Relaxed structures: Ti2Sn

Biaxial strain was applied to Ti2Sn in the (0001) plane. Positive strain is tensile. The atoms and the rest of the lattice relaxed, so that the only stress is the imposed one.

Ti2Sn (P63/mmc), relaxed in r2SCAN-L (VASP):
{"group": "P6_3/mmc", "cell": {"a": 4.736, "c": 5.63}, "sites": [["Sn", "2d", "1/3", "2/3", 0.75], ["Ti", "2a", 0, 0, 0], ["Ti", "2c", "1/3", "2/3", 0.25]]}

Ti2Sn (P63/mmc), -3% biaxial strain in the (0001) plane, relaxed in r2SCAN (our DFT code):
{"group": "P6_3/mmc", "cell": {"a": 4.588, "c": 5.686}, "sites": [["Sn", "2d", "1/3", "2/3", 0.75], ["Ti", "2a", 0, 0, 0], ["Ti", "2c", "1/3", "2/3", 0.25]]}

Ti2Sn (P63/mmc), -3% biaxial strain in the (0001) plane, relaxed in PBEsol (our DFT code):
{"group": "P6_3/mmc", "cell": {"a": 4.552, "c": 5.633}, "sites": [["Sn", "2d", "1/3", "2/3", 0.75], ["Ti", "2a", 0, 0, 0], ["Ti", "2c", "1/3", "2/3", 0.25]]}

Ti2Sn (P63/mmc), -3% biaxial strain in the (0001) plane, relaxed in LDA (GPAW):
{"group": "P6_3/mmc", "cell": {"a": 4.504, "c": 5.571}, "sites": [["Sn", "2d", "1/3", "2/3", 0.75], ["Ti", "2a", 0, 0, 0], ["Ti", "2c", "1/3", "2/3", 0.25]]}

Ti2Sn (P63/mmc), -3% biaxial strain in the (0001) plane, relaxed in r2SCAN+SOC (our DFT code):
{"group": "P6_3/mmc", "cell": {"a": 4.587, "c": 5.684}, "sites": [["Sn", "2d", "1/3", "2/3", 0.75], ["Ti", "2a", 0, 0, 0], ["Ti", "2c", "1/3", "2/3", 0.25]]}

Ti2Sn (P63/mmc), -3% biaxial strain in the (0001) plane, relaxed in r2SCAN-L (VASP):
{"group": "P6_3/mmc", "cell": {"a": 4.594, "c": 5.694}, "sites": [["Sn", "2d", "1/3", "2/3", 0.75], ["Ti", "2a", 0, 0, 0], ["Ti", "2c", "1/3", "2/3", 0.25]]}

Ti2Sn (P63/mmc), -3% biaxial strain in the (0001) plane, relaxed in HSE06 (our DFT code):
{"group": "P6_3/mmc", "cell": {"a": 4.569, "c": 5.66}, "sites": [["Sn", "2d", "1/3", "2/3", 0.75], ["Ti", "2a", 0, 0, 0], ["Ti", "2c", "1/3", "2/3", 0.25]]}

Ti2Sn (P63/mmc), -3% biaxial strain in the (0001) plane, relaxed in HSE12 (our DFT code):
{"group": "P6_3/mmc", "cell": {"a": 4.559, "c": 5.651}, "sites": [["Sn", "2d", "1/3", "2/3", 0.75], ["Ti", "2a", 0, 0, 0], ["Ti", "2c", "1/3", "2/3", 0.25]]}

Ti2Sn (P63/mmc), -1.5% biaxial strain in the (0001) plane, relaxed in r2SCAN (our DFT code):
{"group": "P6_3/mmc", "cell": {"a": 4.659, "c": 5.652}, "sites": [["Sn", "2d", "1/3", "2/3", 0.75], ["Ti", "2a", 0, 0, 0], ["Ti", "2c", "1/3", "2/3", 0.25]]}

Ti2Sn (P63/mmc), -1.5% biaxial strain in the (0001) plane, relaxed in PBEsol (our DFT code):
{"group": "P6_3/mmc", "cell": {"a": 4.622, "c": 5.599}, "sites": [["Sn", "2d", "1/3", "2/3", 0.75], ["Ti", "2a", 0, 0, 0], ["Ti", "2c", "1/3", "2/3", 0.25]]}

Ti2Sn (P63/mmc), -1.5% biaxial strain in the (0001) plane, relaxed in LDA (GPAW):
{"group": "P6_3/mmc", "cell": {"a": 4.574, "c": 5.534}, "sites": [["Sn", "2d", "1/3", "2/3", 0.75], ["Ti", "2a", 0, 0, 0], ["Ti", "2c", "1/3", "2/3", 0.25]]}

Ti2Sn (P63/mmc), -1.5% biaxial strain in the (0001) plane, relaxed in r2SCAN+SOC (our DFT code):
{"group": "P6_3/mmc", "cell": {"a": 4.658, "c": 5.65}, "sites": [["Sn", "2d", "1/3", "2/3", 0.75], ["Ti", "2a", 0, 0, 0], ["Ti", "2c", "1/3", "2/3", 0.25]]}

Ti2Sn (P63/mmc), -1.5% biaxial strain in the (0001) plane, relaxed in r2SCAN-L (VASP):
{"group": "P6_3/mmc", "cell": {"a": 4.665, "c": 5.659}, "sites": [["Sn", "2d", "1/3", "2/3", 0.75], ["Ti", "2a", 0, 0, 0], ["Ti", "2c", "1/3", "2/3", 0.25]]}

Ti2Sn (P63/mmc), -1.5% biaxial strain in the (0001) plane, relaxed in HSE06 (our DFT code):
{"group": "P6_3/mmc", "cell": {"a": 4.64, "c": 5.626}, "sites": [["Sn", "2d", "1/3", "2/3", 0.75], ["Ti", "2a", 0, 0, 0], ["Ti", "2c", "1/3", "2/3", 0.25]]}

Ti2Sn (P63/mmc), -1.5% biaxial strain in the (0001) plane, relaxed in HSE12 (our DFT code):
{"group": "P6_3/mmc", "cell": {"a": 4.629, "c": 5.618}, "sites": [["Sn", "2d", "1/3", "2/3", 0.75], ["Ti", "2a", 0, 0, 0], ["Ti", "2c", "1/3", "2/3", 0.25]]}

Ti2Sn (P63/mmc), +1.5% biaxial strain in the (0001) plane, relaxed in r2SCAN (our DFT code):
{"group": "P6_3/mmc", "cell": {"a": 4.801, "c": 5.593}, "sites": [["Sn", "2d", "1/3", "2/3", 0.75], ["Ti", "2a", 0, 0, 0], ["Ti", "2c", "1/3", "2/3", 0.25]]}

Ti2Sn (P63/mmc), +1.5% biaxial strain in the (0001) plane, relaxed in PBEsol (our DFT code):
{"group": "P6_3/mmc", "cell": {"a": 4.763, "c": 5.54}, "sites": [["Sn", "2d", "1/3", "2/3", 0.75], ["Ti", "2a", 0, 0, 0], ["Ti", "2c", "1/3", "2/3", 0.25]]}

Ti2Sn (P63/mmc), +1.5% biaxial strain in the (0001) plane, relaxed in LDA (GPAW):
{"group": "P6_3/mmc", "cell": {"a": 4.713, "c": 5.47}, "sites": [["Sn", "2d", "1/3", "2/3", 0.75], ["Ti", "2a", 0, 0, 0], ["Ti", "2c", "1/3", "2/3", 0.25]]}

Ti2Sn (P63/mmc), +1.5% biaxial strain in the (0001) plane, relaxed in r2SCAN+SOC (our DFT code):
{"group": "P6_3/mmc", "cell": {"a": 4.8, "c": 5.592}, "sites": [["Sn", "2d", "1/3", "2/3", 0.75], ["Ti", "2a", 0, 0, 0], ["Ti", "2c", "1/3", "2/3", 0.25]]}

Ti2Sn (P63/mmc), +1.5% biaxial strain in the (0001) plane, relaxed in r2SCAN-L (VASP):
{"group": "P6_3/mmc", "cell": {"a": 4.807, "c": 5.601}, "sites": [["Sn", "2d", "1/3", "2/3", 0.75], ["Ti", "2a", 0, 0, 0], ["Ti", "2c", "1/3", "2/3", 0.25]]}

Ti2Sn (P63/mmc), +1.5% biaxial strain in the (0001) plane, relaxed in HSE06 (our DFT code):
{"group": "P6_3/mmc", "cell": {"a": 4.781, "c": 5.57}, "sites": [["Sn", "2d", "1/3", "2/3", 0.75], ["Ti", "2a", 0, 0, 0], ["Ti", "2c", "1/3", "2/3", 0.25]]}

Ti2Sn (P63/mmc), +1.5% biaxial strain in the (0001) plane, relaxed in HSE12 (our DFT code):
{"group": "P6_3/mmc", "cell": {"a": 4.77, "c": 5.561}, "sites": [["Sn", "2d", "1/3", "2/3", 0.75], ["Ti", "2a", 0, 0, 0], ["Ti", "2c", "1/3", "2/3", 0.25]]}

Ti2Sn (P63/mmc), +3% biaxial strain in the (0001) plane, relaxed in r2SCAN (our DFT code):
{"group": "P6_3/mmc", "cell": {"a": 4.871, "c": 5.567}, "sites": [["Sn", "2d", "1/3", "2/3", 0.75], ["Ti", "2a", 0, 0, 0], ["Ti", "2c", "1/3", "2/3", 0.25]]}

Ti2Sn (P63/mmc), +3% biaxial strain in the (0001) plane, relaxed in PBEsol (our DFT code):
{"group": "P6_3/mmc", "cell": {"a": 4.833, "c": 5.513}, "sites": [["Sn", "2d", "1/3", "2/3", 0.75], ["Ti", "2a", 0, 0, 0], ["Ti", "2c", "1/3", "2/3", 0.25]]}

Ti2Sn (P63/mmc), +3% biaxial strain in the (0001) plane, relaxed in LDA (GPAW):
{"group": "P6_3/mmc", "cell": {"a": 4.783, "c": 5.442}, "sites": [["Sn", "2d", "1/3", "2/3", 0.75], ["Ti", "2a", 0, 0, 0], ["Ti", "2c", "1/3", "2/3", 0.25]]}

Ti2Sn (P63/mmc), +3% biaxial strain in the (0001) plane, relaxed in r2SCAN+SOC (our DFT code):
{"group": "P6_3/mmc", "cell": {"a": 4.871, "c": 5.566}, "sites": [["Sn", "2d", "1/3", "2/3", 0.75], ["Ti", "2a", 0, 0, 0], ["Ti", "2c", "1/3", "2/3", 0.25]]}

Ti2Sn (P63/mmc), +3% biaxial strain in the (0001) plane, relaxed in r2SCAN-L (VASP):
{"group": "P6_3/mmc", "cell": {"a": 4.878, "c": 5.574}, "sites": [["Sn", "2d", "1/3", "2/3", 0.75], ["Ti", "2a", 0, 0, 0], ["Ti", "2c", "1/3", "2/3", 0.25]]}

Ti2Sn (P63/mmc), +3% biaxial strain in the (0001) plane, relaxed in HSE06 (our DFT code):
{"group": "P6_3/mmc", "cell": {"a": 4.852, "c": 5.547}, "sites": [["Sn", "2d", "1/3", "2/3", 0.75], ["Ti", "2a", 0, 0, 0], ["Ti", "2c", "1/3", "2/3", 0.25]]}

Ti2Sn (P63/mmc), +3% biaxial strain in the (0001) plane, relaxed in HSE12 (our DFT code):
{"group": "P6_3/mmc", "cell": {"a": 4.841, "c": 5.538}, "sites": [["Sn", "2d", "1/3", "2/3", 0.75], ["Ti", "2a", 0, 0, 0], ["Ti", "2c", "1/3", "2/3", 0.25]]}

Ti2Sn (P63/mmc), +3% biaxial strain in the (0001) plane, other dimensions held, relaxed in r2SCAN (our DFT code):
{"group": "P6_3/mmc", "cell": {"a": 4.871, "c": 5.621}, "sites": [["Sn", "2d", "1/3", "2/3", 0.75], ["Ti", "2a", 0, 0, 0], ["Ti", "2c", "1/3", "2/3", 0.25]]}

Ti2Sn (P63/mmc), +3% biaxial strain in the (0001) plane, other dimensions held, relaxed in PBEsol (our DFT code):
{"group": "P6_3/mmc", "cell": {"a": 4.833, "c": 5.568}, "sites": [["Sn", "2d", "1/3", "2/3", 0.75], ["Ti", "2a", 0, 0, 0], ["Ti", "2c", "1/3", "2/3", 0.25]]}

Ti2Sn (P63/mmc), +3% biaxial strain in the (0001) plane, other dimensions held, relaxed in LDA (GPAW):
{"group": "P6_3/mmc", "cell": {"a": 4.783, "c": 5.501}, "sites": [["Sn", "2d", "1/3", "2/3", 0.75], ["Ti", "2a", 0, 0, 0], ["Ti", "2c", "1/3", "2/3", 0.25]]}

Ti2Sn (P63/mmc), +3% biaxial strain in the (0001) plane, other dimensions held, relaxed in r2SCAN+SOC (our DFT code):
{"group": "P6_3/mmc", "cell": {"a": 4.871, "c": 5.62}, "sites": [["Sn", "2d", "1/3", "2/3", 0.75], ["Ti", "2a", 0, 0, 0], ["Ti", "2c", "1/3", "2/3", 0.25]]}

Ti2Sn (P63/mmc), +3% biaxial strain in the (0001) plane, other dimensions held, relaxed in r2SCAN-L (VASP):
{"group": "P6_3/mmc", "cell": {"a": 4.878, "c": 5.63}, "sites": [["Sn", "2d", "1/3", "2/3", 0.75], ["Ti", "2a", 0, 0, 0], ["Ti", "2c", "1/3", "2/3", 0.25]]}

Ti2Sn (P63/mmc), +3% biaxial strain in the (0001) plane, other dimensions held, relaxed in HSE06 (our DFT code):
{"group": "P6_3/mmc", "cell": {"a": 4.852, "c": 5.596}, "sites": [["Sn", "2d", "1/3", "2/3", 0.75], ["Ti", "2a", 0, 0, 0], ["Ti", "2c", "1/3", "2/3", 0.25]]}

Ti2Sn (P63/mmc), +3% biaxial strain in the (0001) plane, other dimensions held, relaxed in HSE12 (our DFT code):
{"group": "P6_3/mmc", "cell": {"a": 4.841, "c": 5.588}, "sites": [["Sn", "2d", "1/3", "2/3", 0.75], ["Ti", "2a", 0, 0, 0], ["Ti", "2c", "1/3", "2/3", 0.25]]}
